Crystal record: CaTiO2Se (P4/mmm)

The starting structure is that of CaTiO3 (Pm-3m), with 1/3 of the O replaced by Se in one ordered arrangement.

PBE: plane-wave DFT (VASP), gave the structure
HSE06: hybrid DFT (VASP), at the PBE geometry
MACE-MPA-0: machine-learned potential, relaxed for itself
MS2: meta-GGA DFT (GPAW), at the PBE geometry

Computing times, on virtual CPUs of a shared server
Method | k-points | One run
PBE (VASP) | 7×7×5 | not given
MS2 (GPAW) | 7×7×5 | 3.2 min on 2 CPUs
HSE06 (VASP) | 4×4×3 | not given
MACE-MPA-0 | n/a | under 1 s on 1 CPU
One run is the wall time to compute the 5-atom cell from scratch, at fixed geometry with those k-points, plus any analysis of its bands, orbitals and charges, which differs between methods.

A machine-learned potential finds that this structure, once disturbed, distorts and gains at least 185 meV per atom.

The crystal is tetragonal (P4/mmm). Its primitive cell in POSCAR format:
CaTiO2Se
1.0
3.9323 0 0
0 3.9323 0
0 0 5.2254
O Ca Ti Se
2 1 1 1
Direct
0 0.5 0
0.5 0 0
0.5 0.5 0.5
0 0 0
0 0 0.5

Ca has 4 Se at 2.78 Å; Ti has 4 O at 1.97 and 2 Se at 2.61 Å.

Property | Method and value
Band gap (eV) | PBE gives 0.79, HSE06 gives 2.06, MS2 gives 1.14
Formation energy (eV/atom) | PBE gives −2.309, MACE-MPA-0 gives −2.367
Volume per atom (Å³) | PBE gives 16.16, MACE-MPA-0 gives 15.96
Bulk modulus (GPa) | PBE gives 106, MACE-MPA-0 gives 101
Harmonic-mean electron mass (m_e) | PBE gives 0.454
Shear modulus (GPa) | PBE gives 63, MACE-MPA-0 gives 57
Debye temperature from elasticity (K) | PBE gives 513, MACE-MPA-0 gives 486
Highest TO phonon at Γ (cm⁻¹) | PBE gives 387, MACE-MPA-0 gives 387

In PBE the gap is indirect; the valence edge is mainly O p; the conduction edge is mainly Ti d.

At 0 K, PBE finds it unstable, with imaginary vibration at the zone centre (down to 327i cm⁻¹).